Relaxed structures: CsRbPtC2

In CsRbPtC2, a fraction x of the Rb atoms was replaced by K. Every composition used one cell of 10 atoms with 2 of these sites, and the atoms and the lattice relaxed.

CsRbPtC2 (started in P3m1), relaxed in N12 (VASP):
{"group": "Cm", "cell": {"a": 9.635, "b": 5.562, "c": 5.179, "beta": 90.01}, "sites": [["C", "2a", 0.1667, 0.5, 0.3452], ["C", "2a", 0.1667, 0.5, 0.1033], ["Cs", "2a", 0, 0, 0.0006], ["Pt", "2a", 0.1667, 0.5, 0.7233], ["Rb", "2a", 0.3333, 0, 0.4524]]}

CsRbPtC2 (P3m1), relaxed in HSE12+SOC (our DFT code):
{"group": "P3m1", "cell": {"a": 5.577, "c": 5.214}, "sites": [["C", "1c", "2/3", "1/3", 0.1026], ["C", "1c", "2/3", "1/3", 0.3436], ["Cs", "1a", 0, 0, 0.0029], ["Pt", "1c", "2/3", "1/3", 0.7222], ["Rb", "1b", "1/3", "2/3", 0.4535]]}

Cs2KRbPt2C4 (Cm), relaxed in PBEsol (our DFT code):
{"group": "Cm", "cell": {"a": 14.017, "b": 5.431, "c": 9.409, "beta": 132.16}, "sites": [["C", "2a", 0.328, 0, 0.0001], ["C", "2a", 0.3281, 0.5, 0.4891], ["C", "2a", 0.4505, 0, 0.1184], ["C", "2a", 0.4506, 0.5, 0.616], ["Cs", "2a", 0.4981, 0.5, 0.9991], ["Cs", "2a", 0.4997, 0, 0.4988], ["K", "2a", 0.2671, 0.5, 0.1006], ["Pt", "2a", 0.1397, 0.5, 0.3021], ["Pt", "2a", 0.1398, 0, 0.8107], ["Rb", "2a", 0.2736, 0, 0.6071]]}

Cs2KRbPt2C4 (Cm), relaxed in r2SCAN (our DFT code):
{"group": "Cm", "cell": {"a": 14.123, "b": 5.508, "c": 9.542, "beta": 132.48}, "sites": [["C", "2a", 0.3304, 0, 0.0028], ["C", "2a", 0.3305, 0.5, 0.4912], ["C", "2a", 0.4519, 0, 0.1196], ["C", "2a", 0.4519, 0.5, 0.6175], ["Cs", "2a", 0.4918, 0.5, 0.9929], ["Cs", "2a", 0.4946, 0, 0.4935], ["K", "2a", 0.2669, 0.5, 0.1007], ["Pt", "2a", 0.1416, 0.5, 0.3034], ["Pt", "2a", 0.1417, 0, 0.8131], ["Rb", "2a", 0.2739, 0, 0.6071]]}

Cs2KRbPt2C4 (Cm), relaxed in N12 (VASP):
{"group": "Cm", "cell": {"a": 14.083, "b": 5.516, "c": 9.557, "beta": 132.71}, "sites": [["C", "2a", 0.3321, 0, 0.0035], ["C", "2a", 0.3322, 0.5, 0.4938], ["C", "2a", 0.4531, 0, 0.1206], ["C", "2a", 0.4532, 0.5, 0.619], ["Cs", "2a", 0.4935, 0.5, 0.9947], ["Cs", "2a", 0.4935, 0, 0.4925], ["K", "2a", 0.2624, 0.5, 0.0957], ["Pt", "2a", 0.1429, 0.5, 0.3054], ["Pt", "2a", 0.143, 0, 0.8137], ["Rb", "2a", 0.2694, 0, 0.6031]]}

Cs2KRbPt2C4 (Cm), relaxed in HSE12+SOC (our DFT code):
{"group": "Cm", "cell": {"a": 14.152, "b": 5.529, "c": 9.578, "beta": 132.58}, "sites": [["C", "2a", 0.3298, 0, 0.0016], ["C", "2a", 0.3299, 0.5, 0.4912], ["C", "2a", 0.4503, 0, 0.1181], ["C", "2a", 0.4504, 0.5, 0.6158], ["Cs", "2a", 0.496, 0.5, 0.9971], ["Cs", "2a", 0.4971, 0, 0.4961], ["K", "2a", 0.2671, 0.5, 0.1008], ["Pt", "2a", 0.1406, 0.5, 0.3031], ["Pt", "2a", 0.1407, 0, 0.8114], ["Rb", "2a", 0.2734, 0, 0.6068]]}

CsKPtC2 (P3m1), relaxed in HSE06 (our DFT code):
{"group": "P3m1", "cell": {"a": 5.487, "c": 5.22}, "sites": [["C", "1b", "1/3", "2/3", 0.0957], ["C", "1b", "1/3", "2/3", 0.3369], ["Cs", "1c", "2/3", "1/3", 0.0109], ["K", "1a", 0, 0, 0.4664], ["Pt", "1b", "1/3", "2/3", 0.7149]]}

CsKPtC2 (P3m1), relaxed in PBEsol (our DFT code):
{"group": "P3m1", "cell": {"a": 5.389, "c": 5.194}, "sites": [["C", "1a", 0, 0, 0.6591], ["C", "1a", 0, 0, 0.9043], ["Cs", "1b", "1/3", "2/3", 0.994], ["K", "1c", "2/3", "1/3", 0.535], ["Pt", "1a", 0, 0, 0.2828]]}

CsKPtC2 (started in P3m1), relaxed in r2SCAN (our DFT code):
{"group": "Cm", "cell": {"a": 9.46, "b": 5.463, "c": 5.207, "beta": 90.0}, "sites": [["C", "2a", 0.3334, 0, 0.6644], ["C", "2a", 0.3334, 0, 0.9075], ["Cs", "2a", 0.5, 0.5, 0.9817], ["K", "2a", 0.1666, 0.5, 0.5344], ["Pt", "2a", 0.3333, 0, 0.2871]]}

CsKPtC2 (started in P3m1), relaxed in N12 (VASP):
{"group": "Cm", "cell": {"a": 9.471, "b": 5.467, "c": 5.173, "beta": 90.02}, "sites": [["C", "2a", 0.1667, 0.5, 0.3347], ["C", "2a", 0.1667, 0.5, 0.0926], ["Cs", "2a", 0.0001, 0, 0.0141], ["K", "2a", 0.3332, 0, 0.4708], ["Pt", "2a", 0.1667, 0.5, 0.7126]]}

CsKPtC2 (P3m1), relaxed in HSE12+SOC (our DFT code):
{"group": "P3m1", "cell": {"a": 5.483, "c": 5.208}, "sites": [["C", "1c", "2/3", "1/3", 0.0963], ["C", "1c", "2/3", "1/3", 0.3374], ["Cs", "1a", 0, 0, 0.0107], ["K", "1b", "1/3", "2/3", 0.4649], ["Pt", "1c", "2/3", "1/3", 0.7155]]}
